Relaxed structures: Ag3Cu2Al5

One point defect at a time was put into Ag3Cu2Al5: Ag-on-Al antisite (next to 5 Ag, 6 Al and 1 Cu); Al vacancy (next to 4 Ag, 6 Al and 2 Cu). The perfect cell has 30 atoms. Its lattice was held, and the atoms relaxed.

A neutral Ag-on-Al antisite (next to 5 Ag, 6 Al and 1 Cu) in Ag3Cu2Al5 (Cm), 30-atom cell, relaxed in r2SCAN:
30
Lattice="4.9603 -4.2898 -0.0187 4.9603 4.2898 -0.0187 -1.2006 0 10.7047" pbc="T T T"
Ag 4.505 -2.831 0.512
Ag 4.664 0 0.493
Ag 4.505 2.831 0.512
Al 6.813 -1.478 0.979
Ag 1.883 0 0.981
Al 6.813 1.478 0.979
Ag 8.313 0 2.818
Ag 3.396 -1.454 2.909
Ag 3.396 1.454 2.909
Al 5.652 -2.882 3.153
Al 5.634 0 3.169
Al 5.652 2.882 3.153
Ag 7.042 -1.425 5.108
Ag 2.092 0 5.118
Ag 7.042 1.425 5.108
Al 4.42 -1.436 5.477
Al -0.533 0 5.477
Al 4.42 1.436 5.477
Cu 5.761 -2.858 7.2
Cu 5.753 0 7.203
Cu 5.761 2.858 7.2
Al 3.115 -2.856 7.579
Al 3.13 0 7.588
Al 3.115 2.856 7.579
Cu 4.606 -1.457 9.124
Cu -0.398 0 9.097
Cu 4.606 1.457 9.124
Al 6.72 0 9.531
Al 1.761 -1.401 9.551
Al 1.761 1.401 9.551

A neutral Ag-on-Al antisite (next to 5 Ag, 6 Al and 1 Cu) in Ag3Cu2Al5 (Cm), 30-atom cell, relaxed in PBEsol:
30
Lattice="4.9279 -4.2904 -0.0392 4.9279 4.2904 -0.0392 -1.2371 0 10.6829" pbc="T T T"
Ag 4.479 -2.833 0.495
Ag 4.642 0 0.484
Ag 4.479 2.833 0.495
Al 6.773 -1.489 0.95
Al 6.773 1.489 0.95
Ag 1.877 0 0.969
Ag 8.242 0 2.777
Ag 3.365 -1.455 2.889
Ag 3.365 1.455 2.889
Al 5.605 -2.889 3.109
Al 5.583 0 3.134
Al 5.605 2.889 3.109
Ag 6.968 -1.426 5.059
Ag 2.048 0 5.094
Ag 6.968 1.426 5.059
Al 4.36 -1.436 5.441
Al 4.36 1.436 5.441
Al -0.562 0 5.462
Cu 5.69 -2.858 7.157
Cu 5.684 0 7.156
Cu 5.69 2.858 7.157
Al 3.058 -2.855 7.546
Al 3.058 2.855 7.546
Al 3.073 0 7.555
Cu 4.538 -1.455 9.088
Cu -0.436 0 9.087
Cu 4.538 1.455 9.088
Al 1.716 -1.396 9.528
Al 6.642 0 9.482
Al 1.716 1.396 9.528

A neutral Al vacancy (next to 4 Ag, 6 Al and 2 Cu) in Ag3Cu2Al5 (Cm), 30-atom cell, relaxed in r2SCAN:
29
Lattice="4.9603 -4.2898 -0.0187 4.9603 4.2898 -0.0187 -1.2006 0 10.7047" pbc="T T T"
Ag 4.583 -2.865 0.52
Ag 4.583 2.865 0.52
Ag 4.574 0 0.553
Al 6.816 -1.438 0.979
Al 1.874 0 0.966
Al 6.816 1.438 0.979
Ag 8.278 0 2.811
Ag 3.335 -1.432 2.87
Ag 3.335 1.432 2.87
Al 5.576 -2.899 3.235
Al 5.623 0 3.239
Al 5.576 2.899 3.235
Ag 7.031 -1.446 5.099
Ag 1.931 0 5.149
Ag 7.031 1.446 5.099
Al 4.399 -1.476 5.478
Al 4.399 1.476 5.478
Cu 5.795 -2.787 7.233
Cu 5.782 0 7.177
Cu 5.795 2.787 7.233
Al 3.204 -2.888 7.498
Al 3.1 0 7.53
Al 3.204 2.888 7.498
Cu 4.606 -1.4 9.144
Cu -0.31 0 9.103
Cu 4.606 1.4 9.144
Al 1.822 -1.453 9.519
Al 6.769 0 9.485
Al 1.822 1.453 9.519

A neutral Al vacancy (next to 4 Ag, 6 Al and 2 Cu) in Ag3Cu2Al5 (Cm), 30-atom cell, relaxed in PBEsol:
29
Lattice="4.9279 -4.2904 -0.0392 4.9279 4.2904 -0.0392 -1.2371 0 10.6829" pbc="T T T"
Ag 4.554 -2.865 0.515
Ag 4.547 0 0.538
Ag 4.554 2.865 0.515
Al 6.773 -1.439 0.946
Al 6.773 1.439 0.946
Al 1.862 0 0.959
Ag 3.289 -1.431 2.848
Ag 8.196 0 2.773
Ag 3.289 1.431 2.848
Al 5.511 -2.907 3.222
Al 5.559 0 3.206
Al 5.511 2.907 3.222
Ag 6.953 -1.441 5.047
Ag 6.953 1.441 5.047
Ag 1.915 0 5.127
Al 4.337 -1.49 5.441
Al 4.337 1.49 5.441
Cu 5.71 0 7.127
Cu 5.732 -2.806 7.179
Cu 5.732 2.806 7.179
Al 3.155 -2.898 7.455
Al 3.059 0 7.498
Al 3.155 2.898 7.455
Cu 4.545 -1.406 9.104
Cu -0.344 0 9.097
Cu 4.545 1.406 9.104
Al 6.699 0 9.431
Al 1.785 -1.454 9.485
Al 1.785 1.454 9.485
